Relaxed structures: CdS

In CdS, every S atom was replaced by Se or Te. Each began in the structure of CdS, and the atoms and the lattice relaxed within its symmetry.

CdS (R3m), relaxed in vdW-DF-cx (VASP):
{"group": "R3m", "cell": {"a": 4.142, "c": 40.541}, "sites": [["Cd", "3a", 0, 0, 0], ["Cd", "3a", 0, 0, 0.4167], ["Cd", "3a", 0, 0, 0.5833], ["Cd", "3a", 0, 0, 0.8333], ["S", "3a", 0, 0, 0.3541], ["S", "3a", 0, 0, 0.5207], ["S", "3a", 0, 0, 0.7707], ["S", "3a", 0, 0, 0.9374]]}

CdS (R3m), relaxed in MS-B86bl (VASP):
{"group": "R3m", "cell": {"a": 4.192, "c": 41.062}, "sites": [["Cd", "3a", 0, 0, 0.4167], ["Cd", "3a", 0, 0, 0.5832], ["Cd", "3a", 0, 0, 0.8333], ["Cd", "3a", 0, 0, 0], ["S", "3a", 0, 0, 0.3541], ["S", "3a", 0, 0, 0.5207], ["S", "3a", 0, 0, 0.7708], ["S", "3a", 0, 0, 0.9375]]}

CdSe (R3m), relaxed in MS-B86bl (VASP):
{"group": "R3m", "cell": {"a": 4.373, "c": 42.768}, "sites": [["Cd", "3a", 0, 0, 0.1667], ["Cd", "3a", 0, 0, 0.4167], ["Cd", "3a", 0, 0, 0.5833], ["Cd", "3a", 0, 0, 0], ["Se", "3a", 0, 0, 0.0626], ["Se", "3a", 0, 0, 0.2293], ["Se", "3a", 0, 0, 0.4793], ["Se", "3a", 0, 0, 0.6459]]}

CdTe (R3m), relaxed in r2SCAN (our DFT code):
{"group": "R3m", "cell": {"a": 4.635, "c": 45.493}, "sites": [["Cd", "3a", 0, 0, 0], ["Cd", "3a", 0, 0, 0.1668], ["Cd", "3a", 0, 0, 0.4167], ["Cd", "3a", 0, 0, 0.5835], ["Te", "3a", 0, 0, 0.0624], ["Te", "3a", 0, 0, 0.2293], ["Te", "3a", 0, 0, 0.4792], ["Te", "3a", 0, 0, 0.6459]]}

CdTe (R3m), relaxed in vdW-DF-cx (VASP):
{"group": "R3m", "cell": {"a": 4.605, "c": 45.234}, "sites": [["Cd", "3a", 0, 0, 0], ["Cd", "3a", 0, 0, 0.1668], ["Cd", "3a", 0, 0, 0.4167], ["Cd", "3a", 0, 0, 0.5835], ["Te", "3a", 0, 0, 0.0624], ["Te", "3a", 0, 0, 0.2293], ["Te", "3a", 0, 0, 0.4792], ["Te", "3a", 0, 0, 0.6459]]}

CdTe (R3m), relaxed in MS-B86bl (VASP):
{"group": "R3m", "cell": {"a": 4.648, "c": 45.653}, "sites": [["Cd", "3a", 0, 0, 0.4165], ["Cd", "3a", 0, 0, 0.5833], ["Cd", "3a", 0, 0, 0.8332], ["Cd", "3a", 0, 0, 0.9999], ["Te", "3a", 0, 0, 0.3542], ["Te", "3a", 0, 0, 0.5208], ["Te", "3a", 0, 0, 0.7708], ["Te", "3a", 0, 0, 0.9376]]}

CdSe (R3m), held on the lattice of CdS, relaxed in r2SCAN (our DFT code):
{"group": "R3m", "cell": {"a": 4.16, "c": 40.664}, "sites": [["Cd", "3a", 0, 0, 0.0001], ["Cd", "3a", 0, 0, 0.4166], ["Cd", "3a", 0, 0, 0.5834], ["Cd", "3a", 0, 0, 0.8333], ["Se", "3a", 0, 0, 0.3541], ["Se", "3a", 0, 0, 0.5207], ["Se", "3a", 0, 0, 0.7706], ["Se", "3a", 0, 0, 0.9375]]}

CdSe (R3m), held on the lattice of CdS, relaxed in MS-B86bl (VASP):
{"group": "R3m", "cell": {"a": 4.192, "c": 41.063}, "sites": [["Cd", "3a", 0, 0, 0], ["Cd", "3a", 0, 0, 0.1668], ["Cd", "3a", 0, 0, 0.4167], ["Cd", "3a", 0, 0, 0.5834], ["Se", "3a", 0, 0, 0.0625], ["Se", "3a", 0, 0, 0.2293], ["Se", "3a", 0, 0, 0.4792], ["Se", "3a", 0, 0, 0.6459]]}

CdSe (R3m), held on the lattice of CdS, relaxed in HSE06 (our DFT code):
{"group": "R3m", "cell": {"a": 4.165, "c": 40.717}, "sites": [["Cd", "3a", 0, 0, 0.0001], ["Cd", "3a", 0, 0, 0.4167], ["Cd", "3a", 0, 0, 0.5833], ["Cd", "3a", 0, 0, 0.8333], ["Se", "3a", 0, 0, 0.3541], ["Se", "3a", 0, 0, 0.5207], ["Se", "3a", 0, 0, 0.7706], ["Se", "3a", 0, 0, 0.9374]]}
